Relaxed structures: LaZrBr2

Sheets with different numbers of (0001) layers were taken from layered LaZrBr2, stacked as in the bulk. Each sheet stands free in vacuum, and its atoms and in-plane lattice relaxed.

A sheet of LaZrBr2 (R3m), 1 layer, relaxed in PBE+D3(BJ) (VASP):
4
Lattice="3.6979 0 0 -1.8489 3.2024 0 0 0 19.689" pbc="T T F"
Br 1.849 1.067 6.501
La 0 0 8.657
Zr 0 2.135 11.392
Br 1.849 1.067 13.202

A sheet of LaZrBr2 (R3m), 2 layers, relaxed in PBE+D3(BJ) (VASP):
8
Lattice="3.692 0 0 -1.846 3.1974 0 0 0 29.4717" pbc="T T F"
Br 1.846 1.066 6.491
La 0 0 8.647
Zr 0 2.132 11.384
Br 1.846 1.066 13.177
Br 0 0 16.287
La 0 2.132 18.459
Zr 1.846 1.066 21.189
Br 0 0 23.002

A sheet of LaZrBr2 (R3m), 3 layers, relaxed in PBE+D3(BJ) (VASP):
12
Lattice="3.6906 0 0 -1.8453 3.1962 0 0 0 39.2545" pbc="T T F"
Br 1.845 1.065 6.491
La 0 0 8.648
Zr 0 2.131 11.384
Br 1.845 1.065 13.177
Br 0 0 16.279
La 0 2.131 18.448
Zr 1.845 1.065 21.178
Br 0 0 22.971
Br 0 2.131 26.072
La 1.845 1.065 28.243
Zr 0 0 30.973
Br 0 2.131 32.787
